Computed properties of Li2ZnBr3Cl (Cm)

This crystal was modelled from Li2HgBr4 (P-42m) by replacing Hg by Zn, then replacing 25% of the Br by Cl in an ordered pattern.

Structure relaxed by r2SCAN in a DFT program. Also run on that structure: the hybrid HSE06 and the hybrid DD-r2SCANH+SOC. Relaxed separately: PBEsol.

Computing times, on virtual CPUs of a shared AMD EPYC server
Method | k-points | One run
r2SCAN | 5×5×5 | 59 s on 1 CPU
PBEsol | 5×5×5 | 31 s on 1 CPU
HSE06 | 3×3×3 | 47 s on 1 CPU
DD-r2SCANH+SOC | 3×3×3 | 4.1 min on 2 CPUs
One run is the wall time to compute the 7-atom cell from scratch, at fixed geometry with those k-points, plus any analysis of its bands, orbitals and charges, which differs between methods. One run of DD-r2SCANH+SOC leaves out the run for its permittivity.

The formation energy's elemental references include the Br2 molecule. DD-r2SCANH is a dielectric-dependent global hybrid on r2SCAN, whose share of exact exchange is 1/ε∞. By the cell's electronic permittivity in r2SCAN, 1/ε∞ is 35.1%.

Property | Method and value
Band gap (eV) | r2SCAN gives 4.37, HSE06 gives 5.10, PBEsol gives 3.69, DD-r2SCANH+SOC gives 6.76
Formation energy (eV/atom) | r2SCAN gives −1.596, PBEsol gives −1.420
Volume per atom (Å³) | r2SCAN gives 26.17, PBEsol gives 25.60
Mean static permittivity | r2SCAN gives 4.9, PBEsol gives 5.2
Bulk modulus (GPa) | PBEsol gives 15
Harmonic-mean electron mass (m_e) | r2SCAN gives 0.390, PBEsol gives 0.366

In r2SCAN the gap is nearly direct; the valence edge is mainly Br p; the conduction edge is mainly Zn s and Li s.

At 0 K, r2SCAN finds no imaginary vibration at the zone centre.

The crystal is monoclinic (Cm). Its primitive cell in POSCAR format:
Li2ZnBr3Cl
1.0
5.8045 -0.0444 0.028
-0.0444 5.8045 -0.028
0.026 -0.026 5.437
Li Cl Br Zn
2 1 3 1
Direct
0.991 0.488 0.0076
0.512 0.009 0.0076
0.731 0.269 0.2538
0.2539 0.2455 0.7369
0.2565 0.7435 0.2593
0.7545 0.7461 0.7369
0.5011 0.4989 0.4979

Li has 3 Br at 2.53 to 2.54 and 1 Cl at 2.37 Å; Zn has 3 Br at 2.42 and 1 Cl at 2.30 Å.